Crystal record: Zr3TaSe8 (P2/m)

The starting structure is that of ZrSe2 (P-3m1), with 1/4 of the Zr replaced by Ta in one ordered arrangement.

How was it computed?
We optimised the atoms and lattice with plane-wave PBE+D3(BJ) in GPAW, keeping the symmetry.

Computing times, on virtual CPUs of a shared server
Method | k-points | One run
PBE+D3(BJ) (GPAW) | 5×8×3 | 2.7 min on 8 CPUs
r2SCAN+rVV10 (VASP) | 5×8×3 | not given
One run is the wall time to compute the 12-atom cell from scratch, at fixed geometry with those k-points, plus any analysis of its bands, orbitals and charges, which differs between methods.

The density of states is a broadened average over interpolated bands, and can be 20% or more from the value at the Fermi level itself.

Where are the atoms?
The crystal is monoclinic (P2/m). Its primitive cell in extended XYZ format, in Å:
12
Lattice="6.0432 0 0.0008 0 3.644 0 0.0019 0 12.6507" pbc="T T T"
Se 1.636 1.822 11.573
Se 4.419 0 10.511
Se 1.635 0 8.347
Se 4.445 1.822 7.305
Se 1.6 1.822 5.346
Se 4.411 0 4.304
Se 1.626 0 2.14
Se 4.409 1.822 1.079
Zr 0 0 0
Zr 0.009 1.822 9.46
Zr 6.036 1.822 3.192
Ta 0.001 0 6.325

What does the calculation predict?
Property | PBE+D3(BJ)
Formation energy (eV/atom) | −1.200
Volume per atom (Å³) | 23.22
Density of states within 0.4 eV of E_F (states/eV per atom) | 0.30

It has no band gap in PBE+D3(BJ), and the states at the Fermi level are mainly Zr d, Ta d and Se p.